Relaxed structures: Zr4CoAg

In Zr4CoAg, one Zr atom in 16 was replaced by Nb or Hf. All runs used one cell of 24 atoms, in which the atoms and the lattice relaxed.

Zr4CoAg (P4/mcc), relaxed in SOGGA11 (VASP) (doubtful: the cell's symmetry or starting geometry may have kept it from a lower structure):
{"group": "P4/mcc", "cell": {"a": 6.689, "c": 5.479}, "sites": [["Ag", "2c", 0.5, 0.5, 0.25], ["Co", "2a", 0, 0, 0.25], ["Zr", "8m", 0.1426, 0.3198, 0]]}

Zr4CoAg (P4/mcc), relaxed in r2SCAN+SOC (our DFT code) (doubtful: the cell's symmetry or starting geometry may have kept it from a lower structure):
{"group": "P4/mcc", "cell": {"a": 6.618, "c": 5.444}, "sites": [["Ag", "2c", 0.5, 0.5, 0.25], ["Co", "2a", 0, 0, 0.25], ["Zr", "8m", 0.1439, 0.3197, 0]]}

Zr4CoAg (P4/mcc), relaxed in HSE06 (our DFT code) (doubtful: the cell's symmetry or starting geometry may have kept it from a lower structure):
{"group": "P4/mcc", "cell": {"a": 6.57, "c": 5.544}, "sites": [["Ag", "2c", 0.5, 0.5, 0.25], ["Co", "2a", 0, 0, 0.25], ["Zr", "8m", 0.1426, 0.3169, 0]]}

Nb substituting for Zr in Zr4CoAg (P4/mcc), 1 in 16, relaxed in r2SCAN (our DFT code) (doubtful: the cells may differ in a second way, such as a distortion that only some of them made, so their differences needn't come from the stated change):
24
Lattice="6.7689 0.1646 5.4074 0.1691 6.4535 5.4074 -0.1691 -6.4535 5.4074" pbc="T T T"
Zr 0.884 -2.047 2.728
Zr 2.193 1.045 2.687
Nb 0.834 -4.327 5.407
Zr 2.114 -0.858 5.407
Zr 4.642 1.026 5.407
Zr 1.054 2.124 5.407
Ag 3.291 -3.172 6.748
Co 6.762 0.163 6.744
Ag 3.459 3.343 6.759
Zr 0.884 -2.047 8.087
Zr 4.579 -0.862 8.104
Zr 2.193 1.045 8.127
Zr 5.902 2.216 8.076
Co 6.761 0.16 9.448
Ag 3.29 -3.11 9.463
Ag 3.46 3.281 9.474
Zr 5.781 -2.063 10.815
Zr 2.085 -0.772 10.815
Zr 4.707 0.986 10.815
Zr 5.885 4.496 10.815
Co 6.761 0.16 12.182
Zr 4.579 -0.862 13.526
Zr 5.902 2.216 13.553
Co 6.762 0.163 14.885

Nb substituting for Zr in Zr4CoAg (P4/mcc), 1 in 16, relaxed in PBEsol (our DFT code):
24
Lattice="6.6242 0.0715 5.307 0.0762 6.4744 5.307 -0.0762 -6.4744 5.307" pbc="T T T"
Co 0.011 0.019 1.305
Zr 2.144 0.99 2.632
Zr 0.912 -2.086 2.672
Co -0.001 0.002 3.973
Nb 0.884 -4.37 5.307
Zr 2.102 -0.908 5.307
Zr 4.517 0.99 5.307
Zr 0.984 2.119 5.307
Ag 3.257 -3.219 6.625
Co -0.001 0.002 6.641
Ag 3.339 3.291 6.635
Zr 0.912 -2.086 7.942
Zr 5.719 2.161 7.931
Zr 4.49 -0.911 7.957
Zr 2.144 0.99 7.982
Ag 3.263 -3.184 9.286
Co 0.011 0.019 9.309
Ag 3.334 3.255 9.297
Zr 5.681 -2.138 10.614
Zr 2.094 -0.865 10.614
Zr 4.539 0.956 10.614
Zr 5.699 4.434 10.614
Zr 4.49 -0.911 13.272
Zr 5.719 2.161 13.297

Nb substituting for Zr in Zr4CoAg (P4/mcc), 1 in 16, relaxed in r2SCAN+SOC (our DFT code) (doubtful: the cells may differ in a second way, such as a distortion that only some of them made, so their differences needn't come from the stated change):
24
Lattice="6.7694 0.1646 5.4087 0.1691 6.4502 5.4087 -0.1691 -6.4502 5.4087" pbc="T T T"
Zr 0.886 -2.047 2.728
Zr 2.193 1.044 2.689
Nb 0.834 -4.325 5.409
Zr 2.115 -0.859 5.409
Zr 4.642 1.026 5.409
Zr 1.054 2.122 5.409
Ag 3.291 -3.171 6.75
Co 6.763 0.164 6.745
Ag 3.46 3.342 6.76
Zr 0.886 -2.047 8.089
Zr 4.58 -0.862 8.106
Zr 2.193 1.044 8.129
Zr 5.901 2.216 8.08
Ag 3.291 -3.109 9.466
Co 6.761 0.161 9.451
Ag 3.46 3.279 9.476
Zr 5.782 -2.061 10.817
Zr 2.085 -0.773 10.817
Zr 4.705 0.986 10.817
Zr 5.885 4.495 10.817
Co 6.761 0.161 12.184
Zr 4.58 -0.862 13.529
Zr 5.901 2.216 13.555
Co 6.763 0.164 14.89

Hf substituting for Zr in Zr4CoAg (P4/mcc), 1 in 16, relaxed in r2SCAN (our DFT code) (doubtful: the cells may differ in a second way, such as a distortion that only some of them made, so their differences needn't come from the stated change):
24
Lattice="6.5811 -0.1372 5.4302 -0.137 6.6627 5.4302 0.137 -6.6627 5.4302" pbc="T T T"
Co 0.01 0.019 1.356
Zr 1.016 -2.173 2.716
Zr 2.076 0.877 2.716
Co 0.002 0.004 4.072
Hf 0.992 -4.583 5.43
Zr 2.152 -1.034 5.43
Zr 4.435 0.895 5.43
Zr 0.866 2.094 5.43
Ag 3.345 -3.413 6.785
Co 0.002 0.004 6.788
Ag 3.221 3.267 6.787
Zr 1.016 -2.173 8.144
Zr 4.511 -1.024 8.138
Zr 2.076 0.877 8.144
Zr 5.571 2.038 8.137
Ag 3.358 -3.395 9.503
Co 0.01 0.019 9.504
Ag 3.208 3.25 9.505
Zr 5.713 -2.226 10.86
Zr 2.146 -1.018 10.86
Zr 4.429 0.887 10.86
Zr 5.573 4.424 10.86
Zr 4.511 -1.024 13.583
Zr 5.571 2.038 13.584

Hf substituting for Zr in Zr4CoAg (P4/mcc), 1 in 16, relaxed in PBEsol (our DFT code):
24
Lattice="6.553 -0.0298 5.3326 -0.0298 6.5635 5.3326 0.0298 -6.5635 5.3326" pbc="T T T"
Co 0.011 0.017 1.333
Zr 0.958 -2.121 2.671
Zr 2.109 0.926 2.671
Hf 0.951 -4.476 5.333
Zr 2.125 -0.969 5.333
Zr 4.439 0.936 5.333
Zr 0.93 2.108 5.333
Ag 3.28 -3.31 6.664
Ag 3.26 3.271 6.665
Zr 0.958 -2.121 7.995
Zr 4.45 -0.966 7.991
Zr 2.109 0.926 7.995
Zr 5.598 2.098 7.993
Ag 3.29 -3.292 9.332
Co 0.011 0.017 9.333
Co 6.551 -0.025 9.332
Ag 3.25 3.254 9.334
Zr 5.622 -2.127 10.665
Zr 2.113 -0.957 10.665
Zr 4.433 0.928 10.665
Zr 5.59 4.419 10.665
Co 6.551 -0.025 11.998
Zr 4.45 -0.966 13.34
Zr 5.598 2.098 13.338

Hf substituting for Zr in Zr4CoAg (P4/mcc), 1 in 16, relaxed in SOGGA11 (VASP) (doubtful: the cells may differ in a second way, such as a distortion that only some of them made, so their differences needn't come from the stated change):
24
Lattice="6.662 -0.2344 5.4715 -0.2357 6.7337 5.4715 0.2357 -6.7337 5.4715" pbc="T T T"
Co 0.003 0.008 1.369
Zr 1.077 -2.232 2.746
Zr 2.071 0.822 2.731
Hf 1.048 -4.618 5.472
Zr 2.205 -1.087 5.472
Zr 4.466 0.849 5.472
Zr 0.809 2.086 5.472
Ag 3.45 -3.495 6.838
Ag 3.208 3.248 6.839
Zr 1.077 -2.232 8.197
Zr 4.588 -1.066 8.204
Zr 2.071 0.822 8.212
Zr 5.598 1.997 8.192
Ag 3.444 -3.485 9.576
Co 6.656 -0.224 9.577
Co 0.003 0.008 9.574
Ag 3.214 3.239 9.577
Zr 5.847 -2.329 10.943
Zr 2.202 -1.072 10.943
Zr 4.448 0.831 10.943
Zr 5.619 4.409 10.943
Co 6.656 -0.224 12.309
Zr 4.588 -1.066 13.682
Zr 5.598 1.997 13.694

Hf substituting for Zr in Zr4CoAg (P4/mcc), 1 in 16, relaxed in r2SCAN+SOC (our DFT code) (doubtful: the cells may differ in a second way, such as a distortion that only some of them made, so their differences needn't come from the stated change):
24
Lattice="6.5769 -0.134 5.43 -0.1338 6.6613 5.43 0.1338 -6.6613 5.43" pbc="T T T"
Co 0.011 0.018 1.356
Zr 1.015 -2.173 2.717
Zr 2.075 0.88 2.715
Co 0.003 0.005 4.072
Hf 0.991 -4.578 5.43
Zr 2.149 -1.032 5.43
Zr 4.434 0.897 5.43
Zr 0.868 2.096 5.43
Ag 3.342 -3.411 6.785
Co 0.003 0.005 6.788
Ag 3.219 3.268 6.787
Zr 1.015 -2.173 8.143
Zr 4.508 -1.024 8.138
Zr 2.075 0.88 8.145
Zr 5.568 2.043 8.135
Ag 3.353 -3.393 9.503
Co 0.011 0.018 9.504
Ag 3.208 3.25 9.505
Zr 5.706 -2.227 10.86
Zr 2.143 -1.015 10.86
Zr 4.43 0.888 10.86
Zr 5.569 4.423 10.86
Zr 4.508 -1.024 13.582
Zr 5.568 2.043 13.585

Hf substituting for Zr in Zr4CoAg (P4/mcc), 1 in 16, relaxed in HSE06 (our DFT code) (doubtful: the cells may differ in a second way, such as a distortion that only some of them made, so their differences needn't come from the stated change):
24
Lattice="6.4914 -0.1864 5.4778 -0.1842 6.7025 5.4778 0.1842 -6.7025 5.4778" pbc="T T T"
Co 0.005 0.034 1.367
Zr 1.051 -2.184 2.742
Zr 2.023 0.83 2.744
Hf 0.996 -4.624 5.478
Zr 2.127 -1.068 5.478
Zr 4.359 0.861 5.478
Zr 0.83 2.085 5.478
Ag 3.332 -3.469 6.847
Ag 3.158 3.263 6.848
Zr 1.051 -2.184 8.214
Zr 4.47 -1.039 8.203
Zr 2.023 0.83 8.211
Zr 5.462 1.996 8.207
Ag 3.342 -3.439 9.586
Co 6.476 -0.162 9.588
Co 0.005 0.034 9.588
Ag 3.148 3.234 9.587
Zr 5.673 -2.261 10.956
Zr 2.097 -1.044 10.956
Zr 4.381 0.849 10.956
Zr 5.479 4.423 10.956
Co 6.476 -0.162 12.323
Zr 4.47 -1.039 13.708
Zr 5.462 1.996 13.704
